Ag4Sb3AsSe4 (Pm)

Ag4Sb3AsSe4 was derived from AgSbSe (Pnma) by replacing 25% of the Sb by As in an ordered pattern.

We optimised the atoms and lattice with plane-wave r2SCAN in VASP, keeping the symmetry. For comparison we relaxed it with PBEsol (VASP).

Computing times, on virtual CPUs of a shared Intel Xeon server
Method | k-points | One run
r2SCAN (VASP) | 2×7×5 | 3.9 min on 4 CPUs
PBEsol (VASP) | 2×7×5 | 2.9 min on 1 CPU
One run is the wall time to compute the 12-atom cell from scratch, at fixed geometry with those k-points, plus any analysis of its bands, orbitals and charges, which differs between methods.

Optical values are for the mean permittivity over polarisations, from direct transitions, broadened by 0.1 eV or more, and lack excitons, local fields and phonons. They have a k-mesh of their own (4×10×8), which can leave them a few per cent off. In tests on known crystals, the index and extinction at 193 nm were typically 0.1 off, and at times 0.6. The density of states is a broadened average over interpolated bands, and can be 20% or more from the value at the Fermi level itself.

Formation energy (eV/atom): r2SCAN gives −0.123, PBEsol gives −0.037
Volume per atom (Å³): r2SCAN gives 28.51, PBEsol gives 27.55
Reflectance at 589 nm (%): r2SCAN gives 35.4, PBEsol gives 39.1
Refractive index at 589 nm: r2SCAN gives 3.55, PBEsol gives 3.50
Extinction coefficient at 193 nm: r2SCAN gives 1.71, PBEsol gives 2.00
Density of states within 0.4 eV of E_F (states/eV per atom): r2SCAN gives 0.08, PBEsol gives 0.13

It has no band gap in r2SCAN.

The crystal is monoclinic (Pm). Its primitive cell in extended XYZ format, in Å:
12
Lattice="0.0291 12.7007 0 0 0 4.274 6.3019 0.0144 0" pbc="T T T"
Se 1.975 4.179 1.068
Se 4.362 8.536 3.205
Se 5.139 2.047 3.205
Se 1.224 10.745 1.068
Ag 0.395 2.019 1.068
Ag 6.008 10.614 3.205
Ag 3.513 4.14 3.205
Ag 2.803 8.607 1.068
As 2.255 0.197 1.068
Sb 3.972 12.493 3.205
Sb 5.369 6.169 3.205
Sb 0.972 6.545 1.068